Relaxed structures: Cr2Te3

Biaxial strain was applied to Cr2Te3 in the (11-20) plane. Positive strain is tensile. The atoms and the rest of the lattice relaxed, so that the only stress is the imposed one.

Cr2Te3 (R-3), -1% biaxial strain in the (11-20) plane, spin-polarized, relaxed in PBEsol:
{"group": "P-1", "cell": {"a": 6.73, "b": 6.73, "c": 7.066, "alpha": 61.9, "beta": 61.77, "gamma": 60.86}, "sites": [["Cr", "1a", 0, 0, 0], ["Cr", "1h", 0.5, 0.5, 0.5], ["Cr", "2i", 0.3295, 0.3292, 0.0117], ["Te", "2i", 0.0826, 0.4146, 0.7493], ["Te", "2i", 0.2486, 0.9137, 0.2514], ["Te", "2i", 0.4126, 0.7547, 0.749]]}

Cr2Te3 (R-3), -0.5% biaxial strain in the (11-20) plane, spin-polarized, relaxed in PBEsol:
{"group": "P-1", "cell": {"a": 6.748, "b": 6.748, "c": 7.102, "alpha": 61.8, "beta": 61.73, "gamma": 60.43}, "sites": [["Cr", "1a", 0, 0, 0], ["Cr", "1h", 0.5, 0.5, 0.5], ["Cr", "2i", 0.3294, 0.3293, 0.0118], ["Te", "2i", 0.0837, 0.4138, 0.75], ["Te", "2i", 0.2485, 0.9145, 0.2504], ["Te", "2i", 0.4128, 0.7532, 0.7498]]}

Cr2Te3 (R-3), +0.5% biaxial strain in the (11-20) plane, spin-polarized, relaxed in PBEsol:
{"group": "P-1", "cell": {"a": 6.744, "b": 6.787, "c": 7.156, "alpha": 90.26, "beta": 118.05, "gamma": 119.79}, "sites": [["Cr", "1a", 0, 0, 0], ["Cr", "1g", 0, 0.5, 0.5], ["Cr", "2i", 0.3419, 0.671, 0.0127], ["Te", "2i", 0.1633, 0.2493, 0.7514], ["Te", "2i", 0.1641, 0.4124, 0.2483], ["Te", "2i", 0.4984, 0.0855, 0.2485]]}

Cr2Te3 (R-3), +1% biaxial strain in the (11-20) plane, spin-polarized, relaxed in PBEsol:
{"group": "P-1", "cell": {"a": 6.72, "b": 6.807, "c": 7.175, "alpha": 90.52, "beta": 117.8, "gamma": 119.58}, "sites": [["Cr", "1a", 0, 0, 0], ["Cr", "1g", 0, 0.5, 0.5], ["Cr", "2i", 0.3422, 0.6712, 0.013], ["Te", "2i", 0.1632, 0.2503, 0.7521], ["Te", "2i", 0.1638, 0.4119, 0.2472], ["Te", "2i", 0.4991, 0.0861, 0.2476]]}

Cr2Te3 (R-3), +1% biaxial strain in the (11-20) plane, other dimensions held, spin-polarized, relaxed in PBEsol:
{"group": "P-1", "cell": {"a": 6.768, "b": 6.819, "c": 7.193, "alpha": 61.86, "beta": 61.94, "gamma": 60.25}, "sites": [["Cr", "1a", 0, 0, 0], ["Cr", "1h", 0.5, 0.5, 0.5], ["Cr", "2i", 0.3287, 0.3287, 0.0139], ["Te", "2i", 0.0849, 0.4115, 0.7533], ["Te", "2i", 0.252, 0.9135, 0.2466], ["Te", "2i", 0.4108, 0.7488, 0.7532]]}
